Mg4HgZnO6 (C2/m)

This crystal was modelled from Mg4CdZnO6 (C2/m; itself made from Mg2ZnO3 by substitution) by replacing Cd by Hg.

How was it computed?
Structure relaxed by HSE06 in our DFT code. Relaxed separately: r2SCAN (our DFT code) and the machine-learned potential SevenNet-0+D3(BJ).

Computing times, on virtual CPUs of a shared AMD EPYC server
Method | k-points | One run
HSE06 (our DFT code) | 9×6×9 | 66 s on 8 CPUs
HSE06 (VASP) | 5×3×5 | not given
r2SCAN (our DFT code) | 9×6×9 | 2 min on 1 CPU
r2SCAN-L (VASP) | 9×6×9 | not given
r2SCAN+D3(BJ)-ATM (our DFT code) | 9×6×9 | 86 s on 2 CPUs
CAM-B3LYP (VASP) | 5×3×5 | not given
SevenNet-0+D3(BJ) | n/a | under 1 s on 1 CPU
One run is the wall time to compute the 12-atom cell from scratch, at fixed geometry with those k-points, plus any analysis of its bands, orbitals and charges, which differs between methods. Semilocal runs correct the energies, forces and stresses of HSE06 (VASP) for a coarse k-mesh, and a single run's time leaves them out.

A machine-learned potential finds that this structure, once disturbed, distorts and gains at least 32 meV per atom. Spin-orbit coupling is left out of the properties listed below, though the crystal holds Hg.

Where are the atoms?
The crystal is monoclinic (C2/m). Its primitive cell in POSCAR format:
Mg4HgZnO6
1.0
0 3.0482 0
-1.7934 0 5.0129
6.2493 -1.5241 5.0212
O Mg Zn Hg
6 4 1 1
Direct
0.9008 0.4187 0.8016
0.0992 0.5813 0.1984
0.7489 0.2446 0.4978
0.4111 0.9417 0.8221
0.5889 0.0583 0.1779
0.2511 0.7554 0.5022
0.6715 0.6642 0.343
0.3285 0.3358 0.657
0.1698 0.1614 0.3397
0.8302 0.8386 0.6603
0 0 0
0.5 0.5 0

What does the calculation predict?
Band gap (eV): HSE06 gives 2.94, r2SCAN gives 2.00
Formation energy (eV/atom): HSE06 gives −2.033, r2SCAN gives −2.194, SevenNet-0+D3(BJ) gives −2.130
Volume per atom (Å³): HSE06 gives 10.24, r2SCAN gives 10.28, SevenNet-0+D3(BJ) gives 10.42
Harmonic-mean electron mass (m_e): r2SCAN gives 0.329

In HSE06 the gap is direct; the valence edge is mainly O p and Hg d; the conduction edge is mainly O s, Hg s and O p. CAM-B3LYP typically makes a semiconductor's gap 2.5 eV too wide. The hybrid CAM-B3LYP in the program VASP disagrees on the band gap, giving 6.16 eV.

What is known of its stability?
At 0 K, PBEsol in our DFT code finds it unstable against strain.